Relaxed structures: NbW

The crystal structure of NbW at 12 GPa was changed from Cmmm to P21/m, CuPt type or CsCl type. The composition was held, and the atoms and the lattice relaxed at 12 GPa within each structure's symmetry.

NbW (P21/m), at 12 GPa, relaxed in PBE (VASP):
{"group": "P2_1/m", "cell": {"a": 2.751, "b": 4.5, "c": 5.304, "beta": 99.91}, "sites": [["Nb", "2e", 0.1233, 0.75, 0.3737], ["W", "2e", 0.374, 0.25, 0.1216]]}

NbW (R-3m), at 12 GPa, relaxed in PBE (VASP):
{"group": "R-3m", "cell": {"a": 2.774, "c": 14.99}, "sites": [["Nb", "3a", 0, 0, 0], ["W", "3b", 0, 0, 0.5]]}

NbW (Pm-3m), at 12 GPa, relaxed in PBE (VASP):
{"group": "Pm-3m", "cell": {"a": 3.189}, "sites": [["Nb", "1a", 0, 0, 0], ["W", "1b", 0.5, 0.5, 0.5]]}
